Relaxed structures: LaBiO2S

In LaBiO2S, every La atom was replaced by Y or Lu. Each began in the structure of LaBiO2S, and the atoms and the lattice relaxed within its symmetry.

LaBiO2S (P3m1), relaxed in r2SCAN (VASP):
{"group": "P3m1", "cell": {"a": 4.016, "c": 6.872}, "sites": [["Bi", "1c", "2/3", "1/3", 0.4409], ["La", "1b", "1/3", "2/3", 0.001], ["O", "1b", "1/3", "2/3", 0.3506], ["O", "1c", "2/3", "1/3", 0.0994], ["S", "1a", 0, 0, 0.7193]]}

YBiO2S (P3m1), relaxed in PBEsol (VASP):
{"group": "P3m1", "cell": {"a": 3.836, "c": 6.707}, "sites": [["Bi", "1c", "2/3", "1/3", 0.445], ["O", "1b", "1/3", "2/3", 0.3399], ["O", "1c", "2/3", "1/3", 0.0885], ["S", "1a", 0, 0, 0.7338], ["Y", "1b", "1/3", "2/3", 0.0038]]}

YBiO2S (P3m1), relaxed in r2SCAN (VASP):
{"group": "P3m1", "cell": {"a": 3.868, "c": 6.743}, "sites": [["Bi", "1c", "2/3", "1/3", 0.441], ["O", "1b", "1/3", "2/3", 0.3401], ["O", "1c", "2/3", "1/3", 0.0919], ["S", "1a", 0, 0, 0.7352], ["Y", "1b", "1/3", "2/3", 0.0028]]}

LuBiO2S (P3m1), relaxed in r2SCAN (VASP):
{"group": "P3m1", "cell": {"a": 3.825, "c": 6.695}, "sites": [["Bi", "1c", "2/3", "1/3", 0.4419], ["Lu", "1b", "1/3", "2/3", 0.0028], ["O", "1b", "1/3", "2/3", 0.3364], ["O", "1c", "2/3", "1/3", 0.0896], ["S", "1a", 0, 0, 0.7404]]}

YBiO2S (P3m1), held on the lattice of LaBiO2S, relaxed in PBEsol (VASP):
{"group": "P3m1", "cell": {"a": 3.982, "c": 6.82}, "sites": [["Bi", "1c", "2/3", "1/3", 0.4376], ["O", "1b", "1/3", "2/3", 0.3386], ["O", "1c", "2/3", "1/3", 0.0921], ["S", "1a", 0, 0, 0.7364], ["Y", "1b", "1/3", "2/3", 0.0064]]}

YBiO2S (P3m1), held on the lattice of LaBiO2S, relaxed in r2SCAN (VASP):
{"group": "P3m1", "cell": {"a": 4.015, "c": 6.872}, "sites": [["Bi", "1c", "2/3", "1/3", 0.4303], ["O", "1b", "1/3", "2/3", 0.3378], ["O", "1c", "2/3", "1/3", 0.0973], ["S", "1a", 0, 0, 0.7427], ["Y", "1b", "1/3", "2/3", 0.0031]]}
